Relaxed structures: Ti2CrCN2

Hydrostatic pressure was applied to Ti2CrCN2. The atoms and the lattice relaxed at each pressure.

Ti2CrCN2 (Fmm2), spin-polarized, relaxed in PBEsol:
{"group": "Fmm2", "cell": {"a": 4.196, "b": 4.198, "c": 12.498}, "sites": [["C", "4a", 0, 0, 0.1648], ["Cr", "4a", 0, 0, 0.0031], ["N", "4a", 0, 0, 0.4989], ["N", "4a", 0, 0, 0.8357], ["Ti", "4a", 0, 0, 0.3349], ["Ti", "4a", 0, 0, 0.6626]]}

Ti2CrCN2 (Fmm2), spin-polarized, relaxed in HSE06:
{"group": "Fmm2", "cell": {"a": 4.213, "b": 4.215, "c": 12.644}, "sites": [["C", "4a", 0, 0, 0.1662], ["Cr", "4a", 0, 0, 0.0016], ["N", "4a", 0, 0, 0.4987], ["N", "4a", 0, 0, 0.8355], ["Ti", "4a", 0, 0, 0.3341], ["Ti", "4a", 0, 0, 0.664]]}

Ti2CrCN2 (Fmm2), at 4 GPa, spin-polarized, relaxed in r2SCAN:
{"group": "Fmm2", "cell": {"a": 4.216, "b": 4.217, "c": 12.593}, "sites": [["C", "4a", 0, 0, 0.1657], ["Cr", "4a", 0, 0, 0.0021], ["N", "4a", 0, 0, 0.4988], ["N", "4a", 0, 0, 0.8356], ["Ti", "4a", 0, 0, 0.3345], ["Ti", "4a", 0, 0, 0.6633]]}

Ti2CrCN2 (Fmm2), at 4 GPa, spin-polarized, relaxed in PBEsol:
{"group": "Fmm2", "cell": {"a": 4.178, "b": 4.179, "c": 12.443}, "sites": [["C", "4a", 0, 0, 0.1649], ["Cr", "4a", 0, 0, 0.003], ["N", "4a", 0, 0, 0.4989], ["N", "4a", 0, 0, 0.8357], ["Ti", "4a", 0, 0, 0.3348], ["Ti", "4a", 0, 0, 0.6627]]}

Ti2CrCN2 (Fmm2), at 4 GPa, spin-polarized, relaxed in HSE06:
{"group": "Fmm2", "cell": {"a": 4.195, "b": 4.196, "c": 12.583}, "sites": [["C", "4a", 0, 0, 0.1662], ["Cr", "4a", 0, 0, 0.0016], ["N", "4a", 0, 0, 0.4987], ["N", "4a", 0, 0, 0.8354], ["Ti", "4a", 0, 0, 0.3341], ["Ti", "4a", 0, 0, 0.6641]]}

Ti2CrCN2 (Fmm2), at 8 GPa, spin-polarized, relaxed in r2SCAN:
{"group": "Fmm2", "cell": {"a": 4.197, "b": 4.198, "c": 12.538}, "sites": [["C", "4a", 0, 0, 0.1657], ["Cr", "4a", 0, 0, 0.0021], ["N", "4a", 0, 0, 0.4988], ["N", "4a", 0, 0, 0.8355], ["Ti", "4a", 0, 0, 0.3345], ["Ti", "4a", 0, 0, 0.6633]]}

Ti2CrCN2 (Fmm2), at 8 GPa, spin-polarized, relaxed in PBEsol:
{"group": "Fmm2", "cell": {"a": 4.159, "b": 4.161, "c": 12.391}, "sites": [["C", "4a", 0, 0, 0.1649], ["Cr", "4a", 0, 0, 0.0029], ["N", "4a", 0, 0, 0.4989], ["N", "4a", 0, 0, 0.8357], ["Ti", "4a", 0, 0, 0.3348], ["Ti", "4a", 0, 0, 0.6628]]}

Ti2CrCN2 (Fmm2), at 8 GPa, spin-polarized, relaxed in HSE06:
{"group": "Fmm2", "cell": {"a": 4.177, "b": 4.178, "c": 12.528}, "sites": [["C", "4a", 0, 0, 0.1662], ["Cr", "4a", 0, 0, 0.0016], ["N", "4a", 0, 0, 0.4987], ["N", "4a", 0, 0, 0.8354], ["Ti", "4a", 0, 0, 0.3341], ["Ti", "4a", 0, 0, 0.6641]]}

Ti2CrCN2 (Fmm2), at 12 GPa, spin-polarized, relaxed in r2SCAN:
{"group": "Fmm2", "cell": {"a": 4.179, "b": 4.18, "c": 12.485}, "sites": [["C", "4a", 0, 0, 0.1657], ["Cr", "4a", 0, 0, 0.0021], ["N", "4a", 0, 0, 0.4988], ["N", "4a", 0, 0, 0.8355], ["Ti", "4a", 0, 0, 0.3345], ["Ti", "4a", 0, 0, 0.6634]]}

Ti2CrCN2 (Fmm2), at 12 GPa, spin-polarized, relaxed in PBEsol:
{"group": "Fmm2", "cell": {"a": 4.142, "b": 4.143, "c": 12.342}, "sites": [["C", "4a", 0, 0, 0.1649], ["Cr", "4a", 0, 0, 0.0029], ["N", "4a", 0, 0, 0.4989], ["N", "4a", 0, 0, 0.8357], ["Ti", "4a", 0, 0, 0.3347], ["Ti", "4a", 0, 0, 0.6629]]}

Ti2CrCN2 (Fmm2), at 12 GPa, spin-polarized, relaxed in HSE06:
{"group": "Fmm2", "cell": {"a": 4.16, "b": 4.161, "c": 12.477}, "sites": [["C", "4a", 0, 0, 0.1662], ["Cr", "4a", 0, 0, 0.0015], ["N", "4a", 0, 0, 0.4987], ["N", "4a", 0, 0, 0.8354], ["Ti", "4a", 0, 0, 0.3341], ["Ti", "4a", 0, 0, 0.6641]]}
